TaNbCr2CN3 (P4mm)

This crystal was derived from TaNb3CN3 (P4mm; itself made from NbN by substitution) by replacing 66.7% of the Nb by W in an ordered pattern, then replacing W by Cr.

How was it computed?
The geometry is from LDA (VASP, 520 eV cutoff) under symmetry constraints. Single-point runs followed with r2SCAN (VASP). Values from the machine-learned potential PET-OMat-S follow a separate relaxation.

Computing times, on virtual CPUs of a shared server
Method | k-points | One run
LDA (VASP) | 13×13×4 | 4.3 min on 2 CPUs
r2SCAN (VASP) | 13×13×4 | 5.3 min on 4 CPUs
PET-OMat-S | n/a | under 1 s on 1 CPU
One run is the wall time to compute the 8-atom cell from scratch, at fixed geometry with those k-points, plus any analysis of its bands, orbitals and charges, which differs between methods.

The formation energy's elemental references include diamond-cubic C. Bulk TaNbCr2CN3 was computed with parallel spins. At its relaxed geometry under LDA, one antiparallel start ends about 140 meV per magnetic atom higher, and no other order was tried.

Where are the atoms?
{"space_group": "P4mm (No. 99)", "abc_angstrom": [2.987, 2.987, 8.501], "angles": [90, 90, 90], "sites": [["C", "1a", 0, 0, 0.5017], ["N", "1a", 0, 0, 0.0043], ["N", "1b", 0.5, 0.5, 0.7483], ["N", "1b", 0.5, 0.5, 0.2471], ["Nb", "1a", 0, 0, 0.7507], ["Cr", "1b", 0.5, 0.5, 0.501], ["Cr", "1b", 0.5, 0.5, 0.9921], ["Ta", "1a", 0, 0, 0.2548]]}

What does the calculation predict?
Formation energy (eV/atom): LDA gives −0.808, PET-OMat-S gives −0.558
Spin moment per atom (μB): LDA gives 0.43, r2SCAN gives 0.63
Volume per atom (Å³): LDA gives 9.48, PET-OMat-S gives 10.14
Bulk modulus (GPa): PET-OMat-S gives 208

It has no band gap in LDA, and the states at the Fermi level are mainly Cr d.

What is known of its stability?
At 0 K, PET-OMat-S finds no imaginary vibration in a supercell of 32 atoms.